Relaxed structures: TaVAl

In TaVAl, every Al atom was replaced by Si or Sn. Each began in the structure of TaVAl, and the atoms and the lattice relaxed within its symmetry.

TaVAl (Imma), relaxed in optPBE-vdW (VASP):
{"group": "Imma", "cell": {"a": 4.978, "b": 5.122, "c": 7.354}, "sites": [["Al", "4a", 0, 0, 0], ["Ta", "4e", 0, 0.25, 0.6265], ["V", "4c", 0.25, 0.25, 0.25]]}

TaVAl (Imma), relaxed in LAK (VASP):
{"group": "Imma", "cell": {"a": 5.072, "b": 5.099, "c": 7.375}, "sites": [["Al", "4a", 0, 0, 0], ["Ta", "4e", 0, 0.25, 0.6256], ["V", "4c", 0.25, 0.25, 0.25]]}

TaVAl (Imma), relaxed in LDA (SIESTA):
{"group": "Imma", "cell": {"a": 4.847, "b": 5.049, "c": 7.226}, "sites": [["Al", "4a", 0, 0, 0], ["Ta", "4e", 0, 0.25, 0.6269], ["V", "4c", 0.25, 0.25, 0.25]]}

TaVSi (Imma), relaxed in PBEsol (our DFT code):
{"group": "Imma", "cell": {"a": 4.842, "b": 5.012, "c": 6.945}, "sites": [["Si", "4a", 0, 0, 0], ["Ta", "4e", 0, 0.25, 0.3732], ["V", "4d", 0.25, 0.25, 0.75]]}

TaVSi (Imma), relaxed in optPBE-vdW (VASP):
{"group": "Imma", "cell": {"a": 4.91, "b": 5.069, "c": 7.024}, "sites": [["Si", "4a", 0, 0, 0], ["Ta", "4e", 0, 0.25, 0.3732], ["V", "4d", 0.25, 0.25, 0.75]]}

TaVSi (Imma), relaxed in LAK (VASP):
{"group": "Imma", "cell": {"a": 4.977, "b": 5.031, "c": 7.052}, "sites": [["Si", "4a", 0, 0, 0], ["Ta", "4e", 0, 0.25, 0.3733], ["V", "4d", 0.25, 0.25, 0.75]]}

TaVSn (Imma), relaxed in PBEsol (our DFT code):
{"group": "Imma", "cell": {"a": 5.009, "b": 5.646, "c": 7.245}, "sites": [["Sn", "4a", 0, 0, 0], ["Ta", "4e", 0, 0.25, 0.3797], ["V", "4d", 0.25, 0.25, 0.75]]}

TaVSn (Imma), relaxed in optPBE-vdW (VASP):
{"group": "Imma", "cell": {"a": 5.1, "b": 5.755, "c": 7.288}, "sites": [["Sn", "4a", 0, 0, 0], ["Ta", "4e", 0, 0.25, 0.3836], ["V", "4d", 0.25, 0.25, 0.75]]}

TaVSn (Imma), relaxed in LAK (VASP):
{"group": "Imma", "cell": {"a": 5.192, "b": 5.696, "c": 7.359}, "sites": [["Sn", "4a", 0, 0, 0], ["Ta", "4e", 0, 0.25, 0.3867], ["V", "4d", 0.25, 0.25, 0.75]]}

TaVSn (Imma), relaxed in LDA (SIESTA):
{"group": "Imma", "cell": {"a": 4.94, "b": 5.645, "c": 7.209}, "sites": [["Sn", "4a", 0, 0, 0], ["Ta", "4e", 0, 0.25, 0.3779], ["V", "4d", 0.25, 0.25, 0.75]]}

TaVSn (Imma), held on the lattice of TaVAl, relaxed in r2SCAN (our DFT code):
{"group": "Imma", "cell": {"a": 4.971, "b": 5.077, "c": 7.31}, "sites": [["Sn", "4a", 0, 0, 0], ["Ta", "4e", 0, 0.25, 0.6268], ["V", "4c", 0.25, 0.25, 0.25]]}

TaVSn (Imma), held on the lattice of TaVAl, relaxed in PBEsol (our DFT code):
{"group": "Imma", "cell": {"a": 4.911, "b": 5.078, "c": 7.277}, "sites": [["Sn", "4a", 0, 0, 0], ["Ta", "4e", 0, 0.25, 0.6276], ["V", "4c", 0.25, 0.25, 0.25]]}

TaVSn (Imma), held on the lattice of TaVAl, relaxed in optPBE-vdW (VASP):
{"group": "Imma", "cell": {"a": 4.979, "b": 5.122, "c": 7.353}, "sites": [["Sn", "4a", 0, 0, 0], ["Ta", "4e", 0, 0.25, 0.6274], ["V", "4c", 0.25, 0.25, 0.25]]}

TaVSn (Imma), held on the lattice of TaVAl, relaxed in LAK (VASP):
{"group": "Imma", "cell": {"a": 5.072, "b": 5.099, "c": 7.374}, "sites": [["Sn", "4a", 0, 0, 0], ["Ta", "4e", 0, 0.25, 0.6252], ["V", "4c", 0.25, 0.25, 0.25]]}
